CoPd3Ni4 (P4/mmm)

This crystal was built from CoPt3Ni4 (P4/mmm) by replacing Pt by Pd.

VASP relaxed the cell in r2SCAN, with PBE PAW potentials (Co, Ni, Pd), a 500 eV cutoff, Gaussian smearing of 0.1 eV. That geometry also served for MS-PBEl (VASP). A copy was also relaxed with PBEsol (Quantum ESPRESSO) and the machine-learned potential SevenNet-l3i5.

Computing times, on virtual CPUs of a shared AMD EPYC server
Method | k-points | One run
r2SCAN (VASP) | 15×15×3 | not given
r2SCAN (GPAW) | 15×15×3 | 15 min on 8 CPUs
PBEsol (Quantum ESPRESSO) | 15×15×3 | not given
MS-PBEl (VASP) | 15×15×3 | not given
SevenNet-l3i5 | n/a | under 1 s on 1 CPU
PBEsol+DMFT (w2dynamics) | 16×16×4 | not given
One run is the wall time to compute the 8-atom cell from scratch, at fixed geometry with those k-points, plus any analysis of its bands, orbitals and charges, which differs between methods. DMFT's k-points and times are for primitive cells, which can have fewer atoms, and one run covers its bands and all the iterations of its loop.

MS-PBEl is a meta-GGA “made simple”, meant for molecules on metals. The density of states is a broadened average over interpolated bands, and can be 20% or more from the value at the Fermi level itself. The spins were started parallel, and another order may lie lower.

data_CoPd3Ni4
_symmetry_space_group_name_H-M 'P4/mmm'
_symmetry_Int_Tables_number 123
_cell_length_a 2.646
_cell_length_b 2.646
_cell_length_c 14.133
_cell_angle_alpha 90
_cell_angle_beta 90
_cell_angle_gamma 90
loop_
_atom_site_label
_atom_site_fract_x
_atom_site_fract_y
_atom_site_fract_z
Co1 0 0 0
Ni1 0.5 0.5 0.1103
Ni2 0.5 0.5 0.3709
Pd1 0 0 0.5
Pd2 0 0 0.2421

Property | r2SCAN | PBEsol | SevenNet-l3i5 | MS-PBEl
Formation energy (eV/atom) | 0.032 | 0.038 | 0.020 | n/a
Spin moment per atom (μB) | 0.76 | 0.70 | n/a | 0.77
Volume per atom (Å³) | 12.37 | 12.10 | 12.68 | n/a
Bulk modulus (GPa) | n/a | n/a | 191 | n/a
Density of states at E_F (states/eV per atom) | 1.15 | 1.41 | n/a | 1.04

It has no band gap in r2SCAN, and the states at the Fermi level are mainly Ni d and Pd d. Dynamical mean-field theory (PBEsol+DMFT in w2dynamics; U = 7.3 eV and J = 0.88 eV on Co d; U = 8.5 eV and J = 0.93 eV on Ni d; U = 5.1 eV and J = 0.7 eV on Pd d) describes the paramagnet at 600 K. Such results depend on U and J. The paramagnet is a metal whose quasiparticles are damped, so its mass enhancement is rough. It has a mass enhancement of 3.1 and unscreened d moments of up to 1.6 μB.

At 0 K, SevenNet-l3i5 finds no imaginary vibration at the zone centre. In r2SCAN it is unstable against its elements.